Relaxed structures: Mo5As4

Films of Mo5As4 with (110) faces were cut to different thicknesses. Each has the bulk's composition, and bare surfaces. The in-plane lattice was held at the bulk's, and all atoms relaxed.

Mo5As4 (I4/m), relaxed in PBEsol:
{"group": "I4/m", "cell": {"a": 9.572, "c": 3.246}, "sites": [["As", "8h", 0.0565, 0.2865, 0], ["Mo", "2a", 0, 0, 0], ["Mo", "8h", 0.1219, 0.7988, 0.5]]}

The (110) surface of Mo5As4 (I4/m), 6.8 Å film, relaxed in PBEsol:
9
Lattice="6.9606 0.0004 0 -0.7569 3.1561 0 0 0 17.643" pbc="T T F"
As 1.089 1.93 6.443
Mo 5.781 3.055 6.803
As 4.293 1.03 7.191
Mo 2.138 0.513 8.348
Mo -0.378 1.578 8.822
Mo 4.065 2.644 9.295
As 1.91 2.127 10.452
Mo 0.423 0.101 10.84
As 5.114 1.226 11.2

The (110) surface of Mo5As4 (I4/m), 13.5 Å film, relaxed in PBEsol:
18
Lattice="6.9606 0.0004 0 -0.7569 3.1561 0 0 0 24.4112" pbc="T T F"
As 1.064 1.924 6.425
Mo 5.75 3.048 6.864
As 4.278 1.026 7.129
Mo 2.162 0.518 8.324
Mo -0.314 1.593 8.797
Mo 4.086 2.649 9.291
As 1.9 2.124 10.377
Mo 0.514 0.123 11.068
As 5.08 1.218 11.09
As 1.502 0.36 13.322
Mo 6.068 1.455 13.344
As 3.925 2.61 14.035
Mo 1.74 2.086 15.12
Mo 6.14 3.141 15.614
Mo 4.421 1.06 16.087
As 2.304 0.552 17.282
Mo 0.075 1.687 17.548
As 4.762 2.811 17.986

The (110) surface of Mo5As4 (I4/m), 20.3 Å film, relaxed in PBEsol:
27
Lattice="6.9606 0.0004 0 -0.7569 3.1561 0 0 0 31.1793" pbc="T T F"
As 1.073 1.926 6.425
Mo 5.752 3.048 6.863
As 4.288 1.028 7.127
Mo 2.174 0.521 8.316
Mo -0.299 1.597 8.793
Mo 4.105 2.653 9.303
As 1.911 2.127 10.368
Mo 0.528 0.127 11.051
As 5.098 1.223 11.1
As 1.522 0.365 13.282
Mo 6.065 1.454 13.393
As 3.941 2.614 14.019
Mo 1.755 2.09 15.073
Mo 0 0 15.59
Mo 4.449 1.067 16.107
As 2.263 0.543 17.16
Mo 0.138 1.702 17.787
As 4.682 2.792 17.898
As 1.106 1.934 20.079
Mo 5.675 3.03 20.128
As 4.293 1.03 20.811
Mo 2.098 0.503 21.877
Mo 6.502 1.559 22.387
Mo 4.03 2.635 22.863
As 1.916 2.128 24.052
Mo 0.452 0.108 24.317
As 5.131 1.23 24.754
